Crystal record: Mg3MnO4 (C2/m)

The starting structure is that of MgO (Fm-3m), with 1/4 of the Mg replaced by Mn in one ordered arrangement.

Structure relaxed by PBEsol in our DFT code. Also run on that structure: the hybrid HSE06 (our DFT code) and LDA+U (VASP; U = 3.9 eV on Mn d). Relaxed separately: the machine-learned potential PET-OMat-S.

Computing times, on virtual CPUs of a shared Intel Xeon (Granite Rapids) server
Method | k-points | One run
PBEsol (our DFT code) | 6×5×5 | 2.5 min on 4 CPUs
LDA+U (VASP) | 6×5×5 | not given
r2SCAN (our DFT code) | 6×5×5 | 1.8 min on 6 CPUs
HSE06 (our DFT code) | 3×3×3 | 2.6 min on 4 CPUs
PET-OMat-S | n/a | under 1 s on 1 CPU
One run is the wall time to compute the 16-atom cell from scratch, at fixed geometry with those k-points, plus any analysis of its bands, orbitals and charges, which differs between methods.

The formation energy's elemental references include antiferromagnetic fcc Mn. Bulk Mg3MnO4 was computed with one antiparallel order, which can lower its symmetry. At its relaxed geometry under PBEsol, the parallel order ends about 65 meV per magnetic atom higher, and no other order was tried.

data_Mg3MnO4
_symmetry_space_group_name_H-M 'C2/m'
_symmetry_Int_Tables_number 12
_cell_length_a 10.03
_cell_length_b 2.999
_cell_length_c 5.233
_cell_angle_alpha 90
_cell_angle_beta 100.2
_cell_angle_gamma 90
loop_
_atom_site_label
_atom_site_fract_x
_atom_site_fract_y
_atom_site_fract_z
O1 0.3741 0 0.6185
O2 0.131 0 0.8687
Mg1 0.2481 0 0.2499
Mg2 0 0 0.5
Mn1 0 0.5 0

Mg has 6 O at 2.09 to 2.13 Å; Mn has 6 O at 2.17 to 2.18 Å.

Property | Method and value
Band gap (eV) | PBEsol gives 1.46, HSE06 gives 3.92, LDA+U gives 2.59
Formation energy (eV/atom) | PBEsol gives −2.365
Volume per atom (Å³) | PBEsol gives 9.68, PET-OMat-S gives 10.11
Bulk modulus (GPa) | PET-OMat-S gives 144
Harmonic-mean electron mass (m_e) | PBEsol gives 0.338

In PBEsol the gap is indirect; the valence edge is mainly Mn d and O p; the conduction edge is mainly Mg s and O s.

At 0 K, PET-OMat-S finds no imaginary vibration in a supercell of 32 atoms.